VCoAs (P4/nmm)

VCoAs was derived from VMnAs (P4/nmm) by replacing Mn by Co.

Method
r2SCAN: meta-GGA DFT, gave the structure
HSE06: hybrid DFT, relaxed for itself
PBEsol: plane-wave DFT, relaxed for itself
PET-OMat-S: machine-learned potential, relaxed for itself

Computing times, on virtual CPUs of a shared AMD EPYC server
Method | k-points | One run
r2SCAN | 8×8×2 | 64 s on 1 CPU
PBEsol | 8×8×2 | 47 s on 1 CPU
HSE06 | 8×8×2 | 86 s on 4 CPUs
PET-OMat-S | n/a | under 1 s on 1 CPU
PBEsol+DMFT (w2dynamics) | 16×16×8 | not given
One run is the wall time to compute the 12-atom cell from scratch, at fixed geometry with those k-points, plus any analysis of its bands, orbitals and charges, which differs between methods. DMFT's k-points and times are for primitive cells, which can have fewer atoms, and one run covers its bands and all the iterations of its loop.

The properties listed below are for a state with no moment on Co. HSE06 tends to make a metal's bands too wide and its moments too large, so a GGA is often nearer to measurement. The density of states is a broadened average over interpolated bands, and can be 20% or more from the value at the Fermi level itself.

Properties
Property | Method and value
Formation energy (eV/atom) | r2SCAN gives −0.206, HSE06 gives −0.138, PBEsol gives −0.293, PET-OMat-S gives −0.251
Volume per atom (Å³) | r2SCAN gives 13.02, HSE06 gives 12.74, PBEsol gives 12.77, PET-OMat-S gives 13.33
Bulk modulus (GPa) | PET-OMat-S gives 135
Density of states within 0.4 eV of E_F (states/eV per atom) | r2SCAN gives 1.03, HSE06 gives 0.62, PBEsol gives 1.06

It has no band gap in r2SCAN, and the states at the Fermi level are mainly Co d and V d. It has none in HSE06 either. Dynamical mean-field theory (PBEsol+DMFT in w2dynamics; U = 7.3 eV and J = 0.88 eV on Co d; U = 4.9 eV and J = 0.64 eV on V d; a static U of 2 eV on As p) describes the paramagnet at 600 K. Such results depend on U and J, and some true Mott insulators stay metals. The paramagnet is a Fermi liquid. It has a mass enhancement of 1.6 and no large unscreened d moment.

Stability
At 0 K, r2SCAN finds no imaginary vibration at the zone centre, though PBEsol finds a vibration that is very soft or unstable.

Structure
The crystal is tetragonal (P4/nmm). Its 12-atom cell in fractional coordinates:
a, b, c = 3.546, 3.546, 12.427 Å; α, β, γ = 90°, 90°, 90°
V 0 0 0
V 0.5 0.5 0
V 0 0 0.5
V 0.5 0.5 0.5
Co 0.5 0 0.1535
Co 0 0.5 0.3465
Co 0.5 0 0.6535
Co 0 0.5 0.8465
As 0.5 0 0.3472
As 0 0.5 0.1528
As 0.5 0 0.8472
As 0 0.5 0.6528